Relaxed structures: In3Ag2Co2Sb3

A uniaxial stress strained In3Ag2Co2Sb3 along [1-100]. Positive strain is tensile. Indices refer to the conventional cell of the ordered crystal (P3m1). The atoms and the rest of the lattice relaxed, so that the only stress is the imposed one.

In3Ag2Co2Sb3 (P3m1), relaxed in r2SCAN+SOC (our DFT code):
{"group": "P3m1", "cell": {"a": 4.2, "c": 13.922}, "sites": [["Ag", "1a", 0, 0, 0.8427], ["Ag", "1c", "2/3", "1/3", 0.3507], ["Co", "1a", 0, 0, 0.6503], ["Co", "1c", "2/3", "1/3", 0.15], ["In", "1a", 0, 0, 0.453], ["In", "1c", "2/3", "1/3", 0.5747], ["In", "1c", "2/3", "1/3", 0.9481], ["Sb", "1a", 0, 0, 0.0846], ["Sb", "1b", "1/3", "2/3", 0.2335], ["Sb", "1b", "1/3", "2/3", 0.7125]]}

In3Ag2Co2Sb3 (P3m1), relaxed in HSE06 (our DFT code):
{"group": "P3m1", "cell": {"a": 4.172, "c": 14.09}, "sites": [["Ag", "1a", 0, 0, 0.8407], ["Ag", "1c", "2/3", "1/3", 0.3503], ["Co", "1a", 0, 0, 0.6496], ["Co", "1c", "2/3", "1/3", 0.1501], ["In", "1a", 0, 0, 0.4552], ["In", "1c", "2/3", "1/3", 0.5761], ["In", "1c", "2/3", "1/3", 0.9495], ["Sb", "1a", 0, 0, 0.085], ["Sb", "1b", "1/3", "2/3", 0.2323], ["Sb", "1b", "1/3", "2/3", 0.7112]]}

In3Ag2Co2Sb3 (P3m1), relaxed in HSEsol+SOC (our DFT code):
{"group": "P3m1", "cell": {"a": 4.133, "c": 13.783}, "sites": [["Ag", "1a", 0, 0, 0.8422], ["Ag", "1c", "2/3", "1/3", 0.3505], ["Co", "1a", 0, 0, 0.65], ["Co", "1c", "2/3", "1/3", 0.1494], ["In", "1a", 0, 0, 0.4546], ["In", "1c", "2/3", "1/3", 0.5754], ["In", "1c", "2/3", "1/3", 0.948], ["Sb", "1a", 0, 0, 0.0836], ["Sb", "1b", "1/3", "2/3", 0.2334], ["Sb", "1b", "1/3", "2/3", 0.7127]]}

In3Ag2Co2Sb3 (P3m1), relaxed in rev-vdW-DF2 (CP2K):
{"group": "P3m1", "cell": {"a": 4.262, "c": 14.065}, "sites": [["Ag", "1a", 0, 0, 0.842], ["Ag", "1c", "2/3", "1/3", 0.3511], ["Co", "1a", 0, 0, 0.6499], ["Co", "1c", "2/3", "1/3", 0.1503], ["In", "1a", 0, 0, 0.4518], ["In", "1c", "2/3", "1/3", 0.5742], ["In", "1c", "2/3", "1/3", 0.9457], ["Sb", "1a", 0, 0, 0.0837], ["Sb", "1b", "1/3", "2/3", 0.2361], ["Sb", "1b", "1/3", "2/3", 0.7151]]}

In3Ag2Co2Sb3 (P3m1), -1.2% uniaxial strain along [1-100], relaxed in r2SCAN (our DFT code):
{"group": "Cm", "cell": {"a": 7.187, "b": 4.219, "c": 14.005, "beta": 90.1}, "sites": [["Ag", "2a", 0.1655, 0.5, 0.1577], ["Ag", "2a", 0.3345, 0, 0.6497], ["Co", "2a", 0.1681, 0.5, 0.3496], ["Co", "2a", 0.3316, 0, 0.85], ["In", "2a", 0.1704, 0.5, 0.5471], ["In", "2a", 0.3299, 0, 0.0516], ["In", "2a", 0.3335, 0, 0.4253], ["Sb", "2a", 0.0021, 0, 0.2871], ["Sb", "2a", 0.167, 0.5, 0.9151], ["Sb", "2a", 0.4975, 0.5, 0.7669]]}

In3Ag2Co2Sb3 (P3m1), -1.2% uniaxial strain along [1-100], relaxed in PBEsol (our DFT code):
{"group": "Cm", "cell": {"a": 7.151, "b": 4.201, "c": 13.742, "beta": 90.09}, "sites": [["Ag", "2a", 0.1655, 0.5, 0.1567], ["Ag", "2a", 0.3346, 0, 0.6507], ["Co", "2a", 0.1683, 0.5, 0.3489], ["Co", "2a", 0.3313, 0, 0.8505], ["In", "2a", 0.1706, 0.5, 0.5488], ["In", "2a", 0.3294, 0, 0.0535], ["In", "2a", 0.3337, 0, 0.4257], ["Sb", "2a", 0.0023, 0, 0.2839], ["Sb", "2a", 0.1669, 0.5, 0.9158], ["Sb", "2a", 0.4973, 0.5, 0.7655]]}

In3Ag2Co2Sb3 (P3m1), -1.2% uniaxial strain along [1-100], relaxed in r2SCAN+SOC (our DFT code):
{"group": "Cm", "cell": {"a": 7.187, "b": 4.22, "c": 13.991, "beta": 90.1}, "sites": [["Ag", "2a", 0.1654, 0.5, 0.1577], ["Ag", "2a", 0.3344, 0, 0.6495], ["Co", "2a", 0.1681, 0.5, 0.3497], ["Co", "2a", 0.3317, 0, 0.85], ["In", "2a", 0.1704, 0.5, 0.547], ["In", "2a", 0.3298, 0, 0.0517], ["In", "2a", 0.3335, 0, 0.4254], ["Sb", "2a", 0.0022, 0, 0.287], ["Sb", "2a", 0.1672, 0.5, 0.9153], ["Sb", "2a", 0.4973, 0.5, 0.7667]]}

In3Ag2Co2Sb3 (P3m1), -1.2% uniaxial strain along [1-100], relaxed in HSE06 (our DFT code):
{"group": "Cm", "cell": {"a": 7.14, "b": 4.194, "c": 14.16, "beta": 90.15}, "sites": [["Ag", "2a", 0.1649, 0.5, 0.1596], ["Ag", "2a", 0.3346, 0, 0.65], ["Co", "2a", 0.1683, 0.5, 0.3503], ["Co", "2a", 0.3317, 0, 0.8498], ["In", "2a", 0.1708, 0.5, 0.5451], ["In", "2a", 0.3293, 0, 0.0502], ["In", "2a", 0.3334, 0, 0.4242], ["Sb", "2a", 0.0025, 0, 0.2881], ["Sb", "2a", 0.1671, 0.5, 0.9149], ["Sb", "2a", 0.4973, 0.5, 0.7679]]}

In3Ag2Co2Sb3 (P3m1), -1.2% uniaxial strain along [1-100], relaxed in HSEsol+SOC (our DFT code):
{"group": "Cm", "cell": {"a": 7.072, "b": 4.154, "c": 13.848, "beta": 90.1}, "sites": [["Ag", "2a", 0.1652, 0.5, 0.1582], ["Ag", "2a", 0.3345, 0, 0.6497], ["Co", "2a", 0.1685, 0.5, 0.3499], ["Co", "2a", 0.3314, 0, 0.8505], ["In", "2a", 0.1707, 0.5, 0.5456], ["In", "2a", 0.3293, 0, 0.0517], ["In", "2a", 0.3338, 0, 0.4248], ["Sb", "2a", 0.0027, 0, 0.2867], ["Sb", "2a", 0.1668, 0.5, 0.9162], ["Sb", "2a", 0.4972, 0.5, 0.7667]]}

In3Ag2Co2Sb3 (P3m1), -1.2% uniaxial strain along [1-100], relaxed in rev-vdW-DF2 (CP2K):
{"group": "Cm", "cell": {"a": 7.292, "b": 4.28, "c": 14.147, "beta": 90.1}, "sites": [["Ag", "2a", 0.1655, 0.5, 0.1585], ["Ag", "2a", 0.3343, 0, 0.649], ["Co", "2a", 0.1666, 0.5, 0.3499], ["Co", "2a", 0.3333, 0, 0.8498], ["In", "2a", 0.1695, 0.5, 0.5479], ["In", "2a", 0.3304, 0, 0.0543], ["In", "2a", 0.3325, 0, 0.4257], ["Sb", "2a", 0.0009, 0, 0.2845], ["Sb", "2a", 0.1685, 0.5, 0.9162], ["Sb", "2a", 0.4985, 0.5, 0.764]]}

In3Ag2Co2Sb3 (P3m1), -2.4% uniaxial strain along [1-100], relaxed in r2SCAN (our DFT code):
{"group": "Cm", "cell": {"a": 7.099, "b": 4.234, "c": 14.098, "beta": 90.2}, "sites": [["Ag", "2a", 0.1644, 0.5, 0.1583], ["Ag", "2a", 0.3353, 0, 0.6499], ["Co", "2a", 0.1693, 0.5, 0.3495], ["Co", "2a", 0.3303, 0, 0.8501], ["In", "2a", 0.1737, 0.5, 0.547], ["In", "2a", 0.3266, 0, 0.0515], ["In", "2a", 0.3335, 0, 0.4255], ["Sb", "2a", 0.004, 0, 0.2865], ["Sb", "2a", 0.1679, 0.5, 0.9149], ["Sb", "2a", 0.495, 0.5, 0.7669]]}

In3Ag2Co2Sb3 (P3m1), -2.4% uniaxial strain along [1-100], relaxed in PBEsol (our DFT code):
{"group": "Cm", "cell": {"a": 7.064, "b": 4.218, "c": 13.824, "beta": 90.17}, "sites": [["Ag", "2a", 0.1645, 0.5, 0.1572], ["Ag", "2a", 0.3355, 0, 0.6509], ["Co", "2a", 0.1698, 0.5, 0.3488], ["Co", "2a", 0.3295, 0, 0.8505], ["In", "2a", 0.1743, 0.5, 0.5487], ["In", "2a", 0.3258, 0, 0.0534], ["In", "2a", 0.3339, 0, 0.4258], ["Sb", "2a", 0.0045, 0, 0.2834], ["Sb", "2a", 0.1673, 0.5, 0.9157], ["Sb", "2a", 0.4947, 0.5, 0.7655]]}

In3Ag2Co2Sb3 (P3m1), -2.4% uniaxial strain along [1-100], relaxed in r2SCAN+SOC (our DFT code):
{"group": "Cm", "cell": {"a": 7.1, "b": 4.237, "c": 14.075, "beta": 90.2}, "sites": [["Ag", "2a", 0.1643, 0.5, 0.1582], ["Ag", "2a", 0.3353, 0, 0.6497], ["Co", "2a", 0.1694, 0.5, 0.3496], ["Co", "2a", 0.3303, 0, 0.8501], ["In", "2a", 0.1738, 0.5, 0.5469], ["In", "2a", 0.3264, 0, 0.0516], ["In", "2a", 0.3335, 0, 0.4256], ["Sb", "2a", 0.0042, 0, 0.2865], ["Sb", "2a", 0.1681, 0.5, 0.9152], ["Sb", "2a", 0.4947, 0.5, 0.7667]]}

In3Ag2Co2Sb3 (P3m1), -2.4% uniaxial strain along [1-100], relaxed in HSE06 (our DFT code):
{"group": "Cm", "cell": {"a": 7.053, "b": 4.208, "c": 14.265, "beta": 90.28}, "sites": [["Ag", "2a", 0.1632, 0.5, 0.1604], ["Ag", "2a", 0.3356, 0, 0.6503], ["Co", "2a", 0.1696, 0.5, 0.3502], ["Co", "2a", 0.3306, 0, 0.8497], ["In", "2a", 0.1744, 0.5, 0.5451], ["In", "2a", 0.3258, 0, 0.05], ["In", "2a", 0.3335, 0, 0.4243], ["Sb", "2a", 0.0044, 0, 0.2872], ["Sb", "2a", 0.1682, 0.5, 0.9147], ["Sb", "2a", 0.4946, 0.5, 0.7679]]}

In3Ag2Co2Sb3 (P3m1), -2.4% uniaxial strain along [1-100], relaxed in HSEsol+SOC (our DFT code):
{"group": "Cm", "cell": {"a": 6.986, "b": 4.172, "c": 13.931, "beta": 90.23}, "sites": [["Ag", "2a", 0.1638, 0.5, 0.1587], ["Ag", "2a", 0.3355, 0, 0.6501], ["Co", "2a", 0.17, 0.5, 0.3499], ["Co", "2a", 0.33, 0, 0.8503], ["In", "2a", 0.1744, 0.5, 0.5458], ["In", "2a", 0.3256, 0, 0.0513], ["In", "2a", 0.3339, 0, 0.4252], ["Sb", "2a", 0.0048, 0, 0.286], ["Sb", "2a", 0.1676, 0.5, 0.9159], ["Sb", "2a", 0.4944, 0.5, 0.7668]]}

In3Ag2Co2Sb3 (P3m1), -2.4% uniaxial strain along [1-100], relaxed in rev-vdW-DF2 (CP2K):
{"group": "Cm", "cell": {"a": 7.203, "b": 4.299, "c": 14.223, "beta": 90.2}, "sites": [["Ag", "2a", 0.1634, 0.5, 0.159], ["Ag", "2a", 0.336, 0, 0.6492], ["Co", "2a", 0.1673, 0.5, 0.3499], ["Co", "2a", 0.3326, 0, 0.8497], ["In", "2a", 0.1735, 0.5, 0.5478], ["In", "2a", 0.326, 0, 0.0542], ["In", "2a", 0.3323, 0, 0.4259], ["Sb", "2a", 0.0023, 0, 0.2841], ["Sb", "2a", 0.1696, 0.5, 0.9161], ["Sb", "2a", 0.4969, 0.5, 0.7641]]}

In3Ag2Co2Sb3 (P3m1), -3.6% uniaxial strain along [1-100], relaxed in r2SCAN (our DFT code):
{"group": "Cm", "cell": {"a": 7.012, "b": 4.247, "c": 14.198, "beta": 90.3}, "sites": [["Ag", "2a", 0.1632, 0.5, 0.1589], ["Ag", "2a", 0.3362, 0, 0.6501], ["Co", "2a", 0.1703, 0.5, 0.3494], ["Co", "2a", 0.3292, 0, 0.8502], ["In", "2a", 0.177, 0.5, 0.5468], ["In", "2a", 0.3235, 0, 0.0514], ["In", "2a", 0.3334, 0, 0.4256], ["Sb", "2a", 0.0057, 0, 0.2858], ["Sb", "2a", 0.1688, 0.5, 0.9149], ["Sb", "2a", 0.4927, 0.5, 0.7669]]}

In3Ag2Co2Sb3 (P3m1), -3.6% uniaxial strain along [1-100], relaxed in PBEsol (our DFT code):
{"group": "Cm", "cell": {"a": 6.977, "b": 4.233, "c": 13.909, "beta": 90.25}, "sites": [["Ag", "2a", 0.1635, 0.5, 0.1578], ["Ag", "2a", 0.3364, 0, 0.6511], ["Co", "2a", 0.1711, 0.5, 0.3487], ["Co", "2a", 0.3281, 0, 0.8505], ["In", "2a", 0.1778, 0.5, 0.5485], ["In", "2a", 0.3222, 0, 0.0533], ["In", "2a", 0.334, 0, 0.4259], ["Sb", "2a", 0.0066, 0, 0.283], ["Sb", "2a", 0.1679, 0.5, 0.9157], ["Sb", "2a", 0.4925, 0.5, 0.7655]]}

In3Ag2Co2Sb3 (P3m1), -3.6% uniaxial strain along [1-100], relaxed in r2SCAN+SOC (our DFT code):
{"group": "Cm", "cell": {"a": 7.012, "b": 4.251, "c": 14.167, "beta": 90.3}, "sites": [["Ag", "2a", 0.163, 0.5, 0.1588], ["Ag", "2a", 0.3361, 0, 0.65], ["Co", "2a", 0.1704, 0.5, 0.3495], ["Co", "2a", 0.3292, 0, 0.85], ["In", "2a", 0.1772, 0.5, 0.5469], ["In", "2a", 0.3231, 0, 0.0514], ["In", "2a", 0.3334, 0, 0.4258], ["Sb", "2a", 0.0059, 0, 0.2858], ["Sb", "2a", 0.1691, 0.5, 0.9151], ["Sb", "2a", 0.4923, 0.5, 0.7668]]}

In3Ag2Co2Sb3 (P3m1), -3.6% uniaxial strain along [1-100], relaxed in HSE06 (our DFT code):
{"group": "Cm", "cell": {"a": 6.966, "b": 4.218, "c": 14.376, "beta": 90.42}, "sites": [["Ag", "2a", 0.1617, 0.5, 0.1614], ["Ag", "2a", 0.3362, 0, 0.6507], ["Co", "2a", 0.1707, 0.5, 0.3503], ["Co", "2a", 0.3297, 0, 0.8492], ["In", "2a", 0.1779, 0.5, 0.5452], ["In", "2a", 0.3227, 0, 0.05], ["In", "2a", 0.3337, 0, 0.4245], ["Sb", "2a", 0.0061, 0, 0.2866], ["Sb", "2a", 0.1693, 0.5, 0.9145], ["Sb", "2a", 0.4921, 0.5, 0.7677]]}

In3Ag2Co2Sb3 (P3m1), -3.6% uniaxial strain along [1-100], relaxed in HSEsol+SOC (our DFT code):
{"group": "Cm", "cell": {"a": 6.9, "b": 4.186, "c": 14.027, "beta": 90.36}, "sites": [["Ag", "2a", 0.1623, 0.5, 0.1594], ["Ag", "2a", 0.3362, 0, 0.6504], ["Co", "2a", 0.1711, 0.5, 0.35], ["Co", "2a", 0.3291, 0, 0.8499], ["In", "2a", 0.1781, 0.5, 0.5459], ["In", "2a", 0.3221, 0, 0.0512], ["In", "2a", 0.3339, 0, 0.4254], ["Sb", "2a", 0.0066, 0, 0.2853], ["Sb", "2a", 0.169, 0.5, 0.9157], ["Sb", "2a", 0.4917, 0.5, 0.7668]]}

In3Ag2Co2Sb3 (P3m1), -3.6% uniaxial strain along [1-100], relaxed in rev-vdW-DF2 (CP2K):
{"group": "Cm", "cell": {"a": 7.115, "b": 4.316, "c": 14.305, "beta": 90.3}, "sites": [["Ag", "2a", 0.1621, 0.5, 0.1593], ["Ag", "2a", 0.3372, 0, 0.6495], ["Co", "2a", 0.1682, 0.5, 0.3497], ["Co", "2a", 0.3316, 0, 0.8496], ["In", "2a", 0.1772, 0.5, 0.5477], ["In", "2a", 0.3222, 0, 0.0541], ["In", "2a", 0.3321, 0, 0.426], ["Sb", "2a", 0.004, 0, 0.2836], ["Sb", "2a", 0.1705, 0.5, 0.9161], ["Sb", "2a", 0.495, 0.5, 0.7644]]}

In3Ag2Co2Sb3 (P3m1), -3.6% uniaxial strain along [1-100], other dimensions held, relaxed in r2SCAN (our DFT code):
{"group": "Cm", "cell": {"a": 7.012, "b": 4.2, "c": 13.935, "beta": 90.0}, "sites": [["Ag", "2a", 0.1642, 0.5, 0.8425], ["Ag", "2a", 0.3352, 0, 0.35], ["Co", "2a", 0.1704, 0.5, 0.6508], ["Co", "2a", 0.3294, 0, 0.1494], ["In", "2a", 0.1746, 0.5, 0.4526], ["In", "2a", 0.3253, 0, 0.9478], ["In", "2a", 0.3338, 0, 0.5739], ["Sb", "2a", 0.0057, 0, 0.7155], ["Sb", "2a", 0.1672, 0.5, 0.0837], ["Sb", "2a", 0.4942, 0.5, 0.2338]]}

In3Ag2Co2Sb3 (P3m1), -3.6% uniaxial strain along [1-100], other dimensions held, relaxed in PBEsol (our DFT code):
{"group": "Cm", "cell": {"a": 6.977, "b": 4.179, "c": 13.675, "beta": 90.0}, "sites": [["Ag", "2a", 0.1643, 0.5, 0.8434], ["Ag", "2a", 0.3354, 0, 0.3491], ["Co", "2a", 0.1706, 0.5, 0.6513], ["Co", "2a", 0.329, 0, 0.1491], ["In", "2a", 0.1749, 0.5, 0.4511], ["In", "2a", 0.3248, 0, 0.9462], ["In", "2a", 0.334, 0, 0.5736], ["Sb", "2a", 0.0058, 0, 0.7183], ["Sb", "2a", 0.167, 0.5, 0.0829], ["Sb", "2a", 0.4942, 0.5, 0.2351]]}

In3Ag2Co2Sb3 (P3m1), -3.6% uniaxial strain along [1-100], other dimensions held, relaxed in r2SCAN+SOC (our DFT code):
{"group": "Cm", "cell": {"a": 7.012, "b": 4.2, "c": 13.923, "beta": 90.0}, "sites": [["Ag", "2a", 0.1641, 0.5, 0.8426], ["Ag", "2a", 0.3351, 0, 0.3501], ["Co", "2a", 0.1704, 0.5, 0.6507], ["Co", "2a", 0.3296, 0, 0.1495], ["In", "2a", 0.1745, 0.5, 0.4526], ["In", "2a", 0.3252, 0, 0.9478], ["In", "2a", 0.3337, 0, 0.5738], ["Sb", "2a", 0.0057, 0, 0.7155], ["Sb", "2a", 0.1676, 0.5, 0.0835], ["Sb", "2a", 0.494, 0.5, 0.2339]]}

In3Ag2Co2Sb3 (P3m1), -3.6% uniaxial strain along [1-100], other dimensions held, relaxed in HSE06 (our DFT code):
{"group": "Cm", "cell": {"a": 6.966, "b": 4.172, "c": 14.091, "beta": 90.0}, "sites": [["Ag", "2a", 0.1635, 0.5, 0.8408], ["Ag", "2a", 0.3352, 0, 0.3495], ["Co", "2a", 0.1707, 0.5, 0.6503], ["Co", "2a", 0.3297, 0, 0.1497], ["In", "2a", 0.175, 0.5, 0.4542], ["In", "2a", 0.3247, 0, 0.9492], ["In", "2a", 0.3337, 0, 0.5749], ["Sb", "2a", 0.0061, 0, 0.7147], ["Sb", "2a", 0.1673, 0.5, 0.0839], ["Sb", "2a", 0.4942, 0.5, 0.2327]]}

In3Ag2Co2Sb3 (P3m1), -3.6% uniaxial strain along [1-100], other dimensions held, relaxed in HSEsol+SOC (our DFT code):
{"group": "Cm", "cell": {"a": 6.9, "b": 4.133, "c": 13.783, "beta": 90.0}, "sites": [["Ag", "2a", 0.1638, 0.5, 0.8423], ["Ag", "2a", 0.3352, 0, 0.3497], ["Co", "2a", 0.171, 0.5, 0.6506], ["Co", "2a", 0.3291, 0, 0.1491], ["In", "2a", 0.175, 0.5, 0.4536], ["In", "2a", 0.3246, 0, 0.9481], ["In", "2a", 0.3341, 0, 0.5742], ["Sb", "2a", 0.0064, 0, 0.716], ["Sb", "2a", 0.1668, 0.5, 0.0828], ["Sb", "2a", 0.4939, 0.5, 0.2336]]}

In3Ag2Co2Sb3 (P3m1), -3.6% uniaxial strain along [1-100], other dimensions held, relaxed in rev-vdW-DF2 (CP2K):
{"group": "Cm", "cell": {"a": 7.115, "b": 4.261, "c": 14.072, "beta": 90.0}, "sites": [["Ag", "2a", 0.1633, 0.5, 0.842], ["Ag", "2a", 0.336, 0, 0.3506], ["Co", "2a", 0.1682, 0.5, 0.6504], ["Co", "2a", 0.3318, 0, 0.1497], ["In", "2a", 0.1744, 0.5, 0.4519], ["In", "2a", 0.325, 0, 0.9455], ["In", "2a", 0.3324, 0, 0.5736], ["Sb", "2a", 0.0037, 0, 0.7177], ["Sb", "2a", 0.1691, 0.5, 0.0824], ["Sb", "2a", 0.4961, 0.5, 0.2362]]}
